Relaxed structures: SnGe4

In SnGe4, one Sn atom in 6 (site 1 of 2) was replaced by Al, In or Bi. All runs used one cell of 30 atoms, in which the atoms and the lattice relaxed.

SnGe4 (Cm), relaxed in HSE12s:
{"group": "Cm", "cell": {"a": 13.711, "b": 4.138, "c": 10.154, "beta": 119.35}, "sites": [["Ge", "2a", 0.0057, 0, 0.011], ["Ge", "2a", 0.0946, 0.5, 0.3886], ["Ge", "2a", 0.104, 0.5, 0.1509], ["Ge", "2a", 0.1864, 0, 0.5325], ["Ge", "2a", 0.301, 0.5, 0.1996], ["Ge", "2a", 0.3112, 0.5, 0.9637], ["Ge", "2a", 0.3991, 0, 0.339], ["Ge", "2a", 0.499, 0.5, 0.7649], ["Sn", "2a", 0.2021, 0, 0.8022], ["Sn", "2a", 0.3969, 0, 0.5977]]}

SnGe4 (Cm), relaxed in HSE06:
{"group": "Cm", "cell": {"a": 13.727, "b": 4.142, "c": 10.166, "beta": 119.34}, "sites": [["Ge", "2a", 0.0057, 0, 0.0111], ["Ge", "2a", 0.0946, 0.5, 0.3885], ["Ge", "2a", 0.1041, 0.5, 0.1509], ["Ge", "2a", 0.1863, 0, 0.5325], ["Ge", "2a", 0.3011, 0.5, 0.1996], ["Ge", "2a", 0.3112, 0.5, 0.9637], ["Ge", "2a", 0.3992, 0, 0.3389], ["Ge", "2a", 0.499, 0.5, 0.7649], ["Sn", "2a", 0.2021, 0, 0.8022], ["Sn", "2a", 0.3969, 0, 0.5977]]}

Al substituting for Sn (site 1 of 2) in SnGe4 (Cm), 1 in 6, relaxed in r2SCAN:
30
Lattice="6.8282 -6.1579 0.0052 -6.8282 -6.1579 -0.0052 4.9593 0 -8.8358" pbc="T T T"
Ge 4.994 -8.207 -8.765
Ge -1.834 -6.161 -8.771
Ge 4.992 -4.105 -8.734
Ge 5.618 -10.263 -7.501
Ge 5.64 -6.166 -7.496
Ge 5.64 -2.044 -7.496
Ge 1.262 -8.238 -7.054
Ge 1.247 -4.105 -7.077
Ge 8.091 -6.13 -7.049
Ge 1.903 -6.161 -5.838
Ge 1.903 -2.05 -5.838
Ge 1.848 -10.263 -5.725
Ge 4.298 -10.263 -5.407
Ge 4.333 -6.139 -5.392
Ge 4.333 -2.071 -5.392
Ge 4.862 -8.211 -4.133
Ge -1.966 -6.157 -4.138
Ge 4.99 -4.105 -4.133
Al 0.58 -10.263 -3.57
Sn 0.595 -6.189 -3.543
Sn 0.595 -2.021 -3.543
Ge 1.11 -12.197 -2.127
Ge 1.11 -8.329 -2.127
Ge 1.164 -4.105 -2.072
Sn 3.699 -8.204 -1.76
Sn -3.129 -6.165 -1.765
Sn 3.768 -4.105 -1.793
Ge -2.399 -8.216 -0.306
Ge 4.429 -6.153 -0.301
Ge -2.394 -4.105 -0.322

Al substituting for Sn (site 1 of 2) in SnGe4 (Cm), 1 in 6, relaxed in PBEsol:
30
Lattice="6.8208 -6.1503 0.0046 -6.8208 -6.1503 -0.0046 4.9547 0 -8.8292" pbc="T T T"
Ge 4.989 -8.196 -8.755
Ge -1.832 -6.155 -8.76
Ge 4.988 -4.1 -8.725
Ge 5.613 -10.25 -7.496
Ge 5.635 -6.158 -7.488
Ge 5.635 -2.042 -7.488
Ge 1.245 -4.1 -7.072
Ge 1.26 -8.229 -7.048
Ge 8.081 -6.121 -7.043
Ge 1.899 -6.154 -5.835
Ge 1.899 -2.047 -5.835
Ge 1.848 -10.25 -5.722
Ge 4.296 -10.25 -5.403
Ge 4.327 -6.132 -5.388
Ge 4.327 -2.068 -5.388
Ge 4.859 -8.201 -4.13
Ge -1.962 -6.15 -4.134
Ge 4.986 -4.1 -4.133
Al 0.582 -10.25 -3.573
Sn 0.597 -6.184 -3.539
Sn 0.597 -2.017 -3.539
Ge 1.107 -12.177 -2.124
Ge 1.107 -8.323 -2.124
Ge 1.163 -4.1 -2.07
Sn 3.695 -8.192 -1.761
Sn -3.126 -6.158 -1.765
Sn 3.767 -4.1 -1.796
Ge -2.398 -8.206 -0.306
Ge 4.423 -6.144 -0.301
Ge -2.392 -4.1 -0.323

Al substituting for Sn (site 1 of 2) in SnGe4 (Cm), 1 in 6, relaxed in HSE06:
30
Lattice="6.8376 -6.1633 0.0059 -6.8376 -6.1633 -0.0059 4.9652 0 -8.8482" pbc="T T T"
Ge 4.999 -8.214 -8.778
Ge -1.838 -6.167 -8.784
Ge 4.997 -4.109 -8.749
Ge 5.624 -10.272 -7.511
Ge 5.645 -6.171 -7.506
Ge 5.645 -2.047 -7.506
Ge 1.262 -8.245 -7.065
Ge 8.1 -6.136 -7.06
Ge 1.248 -4.109 -7.087
Ge 1.904 -6.167 -5.845
Ge 1.904 -2.051 -5.845
Ge 1.851 -10.272 -5.736
Ge 4.305 -10.272 -5.412
Ge 4.338 -6.145 -5.397
Ge 4.338 -2.073 -5.397
Ge 4.871 -8.218 -4.134
Ge -1.966 -6.163 -4.14
Ge 4.995 -4.109 -4.134
Al 0.582 -10.272 -3.578
Sn 0.596 -6.194 -3.549
Sn 0.596 -2.023 -3.549
Ge 1.115 -12.211 -2.13
Ge 1.115 -8.334 -2.13
Ge 1.167 -4.109 -2.078
Sn 3.704 -8.211 -1.764
Sn -3.133 -6.17 -1.769
Sn 3.771 -4.109 -1.795
Ge -2.404 -8.223 -0.31
Ge 4.433 -6.158 -0.304
Ge -2.399 -4.109 -0.325

In substituting for Sn (site 1 of 2) in SnGe4 (Cm), 1 in 6, relaxed in r2SCAN:
30
Lattice="6.8606 -6.1729 0.01 -6.8606 -6.1729 -0.01 4.9767 0 -8.8848" pbc="T T T"
Ge 5.014 -8.22 -8.778
Ge -1.847 -6.184 -8.788
Ge 4.994 -4.115 -8.783
Ge 5.666 -10.288 -7.54
Ge 5.653 -6.165 -7.523
Ge 5.653 -2.065 -7.523
Ge 1.259 -8.25 -7.13
Ge 8.12 -6.153 -7.12
Ge 1.259 -4.115 -7.117
Ge 1.906 -10.288 -5.862
Ge 1.897 -6.188 -5.882
Ge 1.897 -2.043 -5.882
Ge 4.339 -10.288 -5.451
Ge 4.325 -6.161 -5.424
Ge 4.325 -2.069 -5.424
Ge 4.879 -8.231 -4.159
Ge -1.982 -6.172 -4.169
Ge 4.897 -4.115 -4.158
In 0.583 -10.288 -3.606
Sn 0.587 -6.193 -3.573
Sn 0.587 -2.037 -3.573
Ge 1.152 -12.314 -2.067
Ge 1.152 -8.262 -2.067
Ge 1.153 -4.115 -2.074
Sn 3.745 -8.221 -1.765
Sn -3.116 -6.182 -1.775
Sn 3.758 -4.115 -1.78
Ge -2.393 -8.234 -0.322
Ge 4.467 -6.169 -0.312
Ge -2.409 -4.115 -0.323

In substituting for Sn (site 1 of 2) in SnGe4 (Cm), 1 in 6, relaxed in PBEsol:
30
Lattice="6.8538 -6.1665 0.0089 -6.8538 -6.1665 -0.0089 4.9732 0 -8.8772" pbc="T T T"
Ge 5.011 -8.211 -8.768
Ge -1.843 -6.178 -8.777
Ge 4.989 -4.111 -8.772
Ge 5.663 -10.278 -7.534
Ge 5.649 -6.158 -7.515
Ge 5.649 -2.064 -7.515
Ge 1.257 -8.242 -7.122
Ge 8.111 -6.147 -7.113
Ge 1.258 -4.111 -7.109
Ge 1.904 -10.278 -5.856
Ge 1.895 -6.182 -5.876
Ge 1.895 -2.04 -5.876
Ge 4.337 -10.278 -5.447
Ge 4.322 -6.155 -5.418
Ge 4.322 -2.067 -5.418
Ge 4.876 -8.223 -4.156
Ge -1.978 -6.165 -4.165
Ge 4.895 -4.111 -4.153
In 0.585 -10.278 -3.607
Sn 0.59 -6.188 -3.569
Sn 0.59 -2.034 -3.569
Ge 1.149 -12.296 -2.067
Ge 1.149 -8.259 -2.067
Ge 1.151 -4.111 -2.072
Sn 3.742 -8.212 -1.767
Sn -3.112 -6.177 -1.776
Sn 3.755 -4.111 -1.78
Ge -2.391 -8.226 -0.321
Ge 4.462 -6.163 -0.312
Ge -2.409 -4.111 -0.324

In substituting for Sn (site 1 of 2) in SnGe4 (Cm), 1 in 6, relaxed in HSE06:
30
Lattice="6.871 -6.1757 0.0115 -6.871 -6.1757 -0.0115 4.9823 0 -8.897" pbc="T T T"
Ge 5.018 -8.223 -8.791
Ge -1.853 -6.187 -8.802
Ge 4.998 -4.117 -8.796
Ge 5.672 -10.293 -7.549
Ge 5.658 -6.168 -7.532
Ge 5.658 -2.066 -7.532
Ge 1.258 -8.254 -7.141
Ge 8.129 -6.156 -7.13
Ge 1.258 -4.117 -7.127
Ge 1.909 -10.293 -5.871
Ge 1.898 -6.191 -5.889
Ge 1.898 -2.043 -5.889
Ge 4.345 -10.293 -5.455
Ge 4.33 -6.164 -5.428
Ge 4.33 -2.07 -5.428
Ge 4.888 -8.235 -4.159
Ge -1.983 -6.175 -4.171
Ge 4.904 -4.117 -4.158
In 0.583 -10.293 -3.615
Sn 0.587 -6.196 -3.58
Sn 0.587 -2.038 -3.58
Ge 1.159 -12.321 -2.069
Ge 1.159 -8.264 -2.069
Ge 1.157 -4.117 -2.079
Sn 3.751 -8.225 -1.767
Sn -3.12 -6.185 -1.779
Sn 3.761 -4.117 -1.783
Ge -2.399 -8.239 -0.326
Ge 4.472 -6.171 -0.315
Ge -2.415 -4.117 -0.327

Bi substituting for Sn (site 1 of 2) in SnGe4 (Cm), 1 in 6, relaxed in r2SCAN:
30
Lattice="6.8855 -6.2482 0.0025 -6.8855 -6.2482 -0.0025 5.0044 0 -8.914" pbc="T T T"
Ge 5.021 -8.331 -8.78
Ge -1.865 -6.248 -8.783
Ge 5.023 -4.165 -8.814
Ge 5.7 -10.414 -7.566
Ge 5.68 -6.238 -7.569
Ge 5.68 -2.093 -7.569
Ge 1.262 -8.311 -7.154
Ge 8.148 -6.268 -7.152
Ge 1.275 -4.165 -7.129
Ge 1.97 -10.414 -6.008
Ge 1.922 -6.248 -5.898
Ge 1.922 -2.083 -5.898
Ge 4.384 -10.414 -5.46
Ge 4.361 -6.26 -5.461
Ge 4.361 -2.071 -5.461
Ge 4.895 -8.334 -4.176
Ge -1.991 -6.246 -4.178
Ge 4.791 -4.165 -4.18
Bi 0.595 -10.414 -3.591
Sn 0.585 -6.231 -3.601
Sn 0.585 -2.1 -3.601
Ge 1.154 -4.165 -2.087
Ge 1.181 -8.247 -2.033
Ge 1.181 -0.084 -2.033
Sn 3.797 -8.339 -1.761
Sn -3.088 -6.24 -1.763
Sn 3.762 -4.165 -1.735
Ge -2.413 -8.325 -0.325
Ge 4.473 -6.254 -0.323
Ge -2.418 -4.165 -0.309

Bi substituting for Sn (site 1 of 2) in SnGe4 (Cm), 1 in 6, relaxed in PBEsol:
30
Lattice="6.8788 -6.2397 0.0029 -6.8788 -6.2397 -0.0029 4.9991 0 -8.8982" pbc="T T T"
Ge 5.013 -8.322 -8.762
Ge -1.866 -6.237 -8.765
Ge 5.019 -4.16 -8.796
Ge 5.694 -10.4 -7.551
Ge 5.676 -6.231 -7.559
Ge 5.676 -2.089 -7.559
Ge 1.257 -8.297 -7.138
Ge 8.136 -6.262 -7.135
Ge 1.271 -4.16 -7.115
Ge 1.965 -10.4 -5.996
Ge 1.922 -6.237 -5.888
Ge 1.922 -2.083 -5.888
Ge 4.36 -6.253 -5.454
Ge 4.36 -2.067 -5.454
Ge 4.379 -10.4 -5.447
Ge 4.889 -8.321 -4.169
Ge -1.99 -6.238 -4.172
Ge 4.79 -4.16 -4.173
Bi 0.596 -10.4 -3.585
Sn 0.583 -6.221 -3.599
Sn 0.583 -2.099 -3.599
Ge 1.154 -4.16 -2.084
Ge 1.179 -8.234 -2.031
Ge 1.179 -0.085 -2.031
Sn 3.794 -8.329 -1.759
Sn -3.084 -6.23 -1.762
Sn 3.759 -4.16 -1.733
Ge -2.413 -8.314 -0.322
Ge 4.466 -6.245 -0.32
Ge -2.415 -4.16 -0.307

Bi substituting for Sn (site 1 of 2) in SnGe4 (Cm), 1 in 6, relaxed in HSE12s:
30
Lattice="6.8835 -6.2441 0.0028 -6.8835 -6.2441 -0.0028 5.0027 0 -8.9093" pbc="T T T"
Ge 5.018 -8.327 -8.78
Ge -1.866 -6.243 -8.783
Ge 5.021 -4.163 -8.812
Ge 5.695 -10.407 -7.561
Ge 5.677 -6.234 -7.566
Ge 5.677 -2.091 -7.566
Ge 1.26 -8.305 -7.15
Ge 8.144 -6.264 -7.147
Ge 1.274 -4.163 -7.125
Ge 1.966 -10.407 -6
Ge 1.921 -6.243 -5.892
Ge 1.921 -2.082 -5.892
Ge 4.381 -10.407 -5.452
Ge 4.361 -6.256 -5.454
Ge 4.361 -2.069 -5.454
Ge 4.897 -8.328 -4.168
Ge -1.986 -6.241 -4.171
Ge 4.796 -4.163 -4.171
Bi 0.596 -10.407 -3.589
Sn 0.587 -6.226 -3.599
Sn 0.587 -2.099 -3.599
Ge 1.158 -4.163 -2.09
Ge 1.182 -8.245 -2.039
Ge 1.182 -0.08 -2.039
Sn 3.794 -8.334 -1.761
Sn -3.089 -6.235 -1.764
Sn 3.761 -4.163 -1.734
Ge -2.416 -8.32 -0.328
Ge 4.468 -6.25 -0.325
Ge -2.42 -4.163 -0.313

Bi substituting for Sn (site 1 of 2) in SnGe4 (Cm), 1 in 6, relaxed in HSE06:
30
Lattice="6.8921 -6.2539 0.0027 -6.8921 -6.2539 -0.0027 5.009 0 -8.9203" pbc="T T T"
Ge 5.024 -8.34 -8.79
Ge -1.868 -6.253 -8.793
Ge 5.027 -4.169 -8.823
Ge 5.703 -10.423 -7.571
Ge 5.684 -6.244 -7.576
Ge 5.684 -2.095 -7.576
Ge 1.262 -8.318 -7.158
Ge 8.154 -6.274 -7.155
Ge 1.275 -4.169 -7.133
Ge 1.968 -10.423 -6.007
Ge 1.924 -6.253 -5.9
Ge 1.924 -2.086 -5.9
Ge 4.388 -10.423 -5.459
Ge 4.367 -6.267 -5.461
Ge 4.367 -2.072 -5.461
Ge 4.903 -8.341 -4.173
Ge -1.989 -6.251 -4.176
Ge 4.802 -4.169 -4.177
Bi 0.596 -10.423 -3.593
Sn 0.587 -6.236 -3.604
Sn 0.587 -2.102 -3.604
Ge 1.159 -4.169 -2.093
Ge 1.183 -8.258 -2.042
Ge 1.183 -0.081 -2.042
Sn 3.799 -8.347 -1.763
Sn -3.093 -6.245 -1.766
Sn 3.765 -4.169 -1.736
Ge -2.419 -8.333 -0.329
Ge 4.473 -6.259 -0.326
Ge -2.423 -4.169 -0.313
